Relaxed structures: PdAl2

The crystal structure of PdAl2 was changed from Fm-3m to P-62m or I4/mmm. The composition was held, and the atoms and the lattice relaxed within each structure's symmetry.

PdAl2 (Fm-3m), relaxed in optPBE-vdW (VASP):
{"group": "Fm-3m", "cell": {"a": 5.957}, "sites": [["Al", "8c", 0.25, 0.25, 0.25], ["Pd", "4a", 0, 0, 0]]}

PdAl2 (P-62m), relaxed in PBEsol (VASP):
{"group": "P-62m", "cell": {"a": 7.186, "c": 3.01}, "sites": [["Al", "3f", 0, 0.6265, 0], ["Al", "3g", 0, 0.284, 0.5], ["Pd", "1a", 0, 0, 0], ["Pd", "2d", "1/3", "2/3", 0.5]]}

PdAl2 (P-62m), relaxed in optPBE-vdW (VASP):
{"group": "P-62m", "cell": {"a": 7.211, "c": 3.128}, "sites": [["Al", "3f", 0, 0.6266, 0], ["Al", "3g", 0, 0.2824, 0.5], ["Pd", "1a", 0, 0, 0], ["Pd", "2d", "1/3", "2/3", 0.5]]}

PdAl2 (P-62m), relaxed in LDA (Quantum ESPRESSO):
{"group": "P-62m", "cell": {"a": 7.113, "c": 3.002}, "sites": [["Al", "3f", 0, 0.6261, 0], ["Al", "3g", 0, 0.2835, 0.5], ["Pd", "1a", 0, 0, 0], ["Pd", "2d", "1/3", "2/3", 0.5]]}

PdAl2 (I4/mmm), unstable to distortion according to a learned potential, relaxed in PBEsol (VASP):
{"group": "I4/mmm", "cell": {"a": 3.32, "c": 8.087}, "sites": [["Al", "4e", 0, 0, 0.3382], ["Pd", "2a", 0, 0, 0]]}

PdAl2 (I4/mmm), unstable to distortion according to a learned potential, relaxed in optPBE-vdW (VASP):
{"group": "I4/mmm", "cell": {"a": 3.377, "c": 8.13}, "sites": [["Al", "4e", 0, 0, 0.3376], ["Pd", "2a", 0, 0, 0]]}
